Relaxed structures: BN

In BN, one B atom in 24 was replaced by Cu or Se. All runs used one cell of 48 atoms, in which the atoms and the lattice relaxed.

Cu substituting for B in BN (P63mc), 1 in 24, spin-polarized, relaxed in r2SCAN:
{"group": "R3", "cell": {"a": 8.918, "c": 12.712}, "sites": [["B", "3a", 0, 0, 0.1654], ["B", "3a", 0, 0, 0.4989], ["B", "9b", 0.0001, 0.6663, 0.3339], ["B", "9b", 0.0002, 0.1732, 0.0006], ["B", "9b", 0.0008, 0.1657, 0.333], ["B", "9b", 0.0049, 0.4998, 0.1668], ["B", "9b", 0.1645, 0.831, 0.1666], ["B", "9b", 0.167, 0.4993, 0.3312], ["B", "9b", 0.167, 0.3382, 0.8342], ["Cu", "3a", 0, 0, 0.838], ["N", "3a", 0, 0, 0.0385], ["N", "3a", 0, 0, 0.3747], ["N", "3a", 0, 0, 0.6947], ["N", "9b", 0.0001, 0.195, 0.8808], ["N", "9b", 0.0002, 0.4999, 0.0415], ["N", "9b", 0.0014, 0.6672, 0.5425], ["N", "9b", 0.0016, 0.5006, 0.3763], ["N", "9b", 0.0034, 0.1647, 0.2078], ["N", "9b", 0.1661, 0.0035, 0.5401], ["N", "9b", 0.1667, 0.8315, 0.0426]]}

Cu substituting for B in BN (P63mc), 1 in 24, spin-polarized, relaxed in PBEsol:
{"group": "R3", "cell": {"a": 8.899, "c": 12.717}, "sites": [["B", "3a", 0, 0, 0.1654], ["B", "3a", 0, 0, 0.8323], ["B", "9b", 0.0002, 0.1723, 0.6679], ["B", "9b", 0.0002, 0.6663, 0.0007], ["B", "9b", 0.0007, 0.1659, 0.9997], ["B", "9b", 0.004, 0.4998, 0.8334], ["B", "9b", 0.1647, 0.8314, 0.8333], ["B", "9b", 0.1668, 0.4994, 0.9974], ["B", "9b", 0.1672, 0.3377, 0.5011], ["Cu", "3a", 0, 0, 0.5018], ["N", "3a", 0, 0, 0.0414], ["N", "3a", 0, 0, 0.3589], ["N", "3a", 0, 0, 0.7063], ["N", "9b", 0.0001, 0.1937, 0.5482], ["N", "9b", 0.0013, 0.6672, 0.2093], ["N", "9b", 0.0017, 0.5007, 0.0432], ["N", "9b", 0.0031, 0.1648, 0.8748], ["N", "9b", 0.1665, 0.3334, 0.0415], ["N", "9b", 0.1666, 0.0032, 0.2064], ["N", "9b", 0.1666, 0.8316, 0.7094]]}

Se substituting for B in BN (P63mc), 1 in 24, spin-polarized, relaxed in r2SCAN:
{"group": "R3", "cell": {"a": 8.975, "c": 12.836}, "sites": [["B", "3a", 0, 0, 0.1653], ["B", "3a", 0, 0, 0.4976], ["B", "9b", 0, 0.5035, 0.8331], ["B", "9b", 0.0004, 0.6659, 0.3348], ["B", "9b", 0.0006, 0.1758, 0.0028], ["B", "9b", 0.0007, 0.1651, 0.3329], ["B", "9b", 0.0073, 0.4993, 0.1677], ["B", "9b", 0.1645, 0.4964, 0.3269], ["B", "9b", 0.1673, 0.341, 0.8365], ["N", "3a", 0, 0, 0.0379], ["N", "3a", 0, 0, 0.3743], ["N", "3a", 0, 0, 0.6827], ["N", "9b", 0.0002, 0.2077, 0.8874], ["N", "9b", 0.0025, 0.6679, 0.5435], ["N", "9b", 0.0037, 0.5013, 0.378], ["N", "9b", 0.0048, 0.1637, 0.2077], ["N", "9b", 0.1657, 0.8299, 0.0437], ["N", "9b", 0.1662, 0.3341, 0.3747], ["N", "9b", 0.1666, 0.005, 0.5378], ["Se", "3a", 0, 0, 0.8248]]}

Se substituting for B in BN (P63mc), 1 in 24, spin-polarized, relaxed in PBEsol:
{"group": "R3", "cell": {"a": 8.956, "c": 12.823}, "sites": [["B", "3a", 0, 0, 0.1641], ["B", "3a", 0, 0, 0.8319], ["B", "9b", 0.0001, 0.5033, 0.4998], ["B", "9b", 0.0005, 0.6659, 0.0015], ["B", "9b", 0.0005, 0.1754, 0.6698], ["B", "9b", 0.0005, 0.1653, 0.9995], ["B", "9b", 0.0069, 0.4997, 0.8341], ["B", "9b", 0.1643, 0.4965, 0.9935], ["B", "9b", 0.1678, 0.3407, 0.503], ["N", "3a", 0, 0, 0.0409], ["N", "3a", 0, 0, 0.3483], ["N", "3a", 0, 0, 0.7049], ["N", "9b", 0.0001, 0.2073, 0.5543], ["N", "9b", 0.0025, 0.6679, 0.2102], ["N", "9b", 0.0038, 0.5016, 0.0448], ["N", "9b", 0.0047, 0.1638, 0.8745], ["N", "9b", 0.1657, 0.8299, 0.7104], ["N", "9b", 0.1664, 0.3342, 0.0413], ["N", "9b", 0.1668, 0.0048, 0.2043], ["Se", "3a", 0, 0, 0.4919]]}
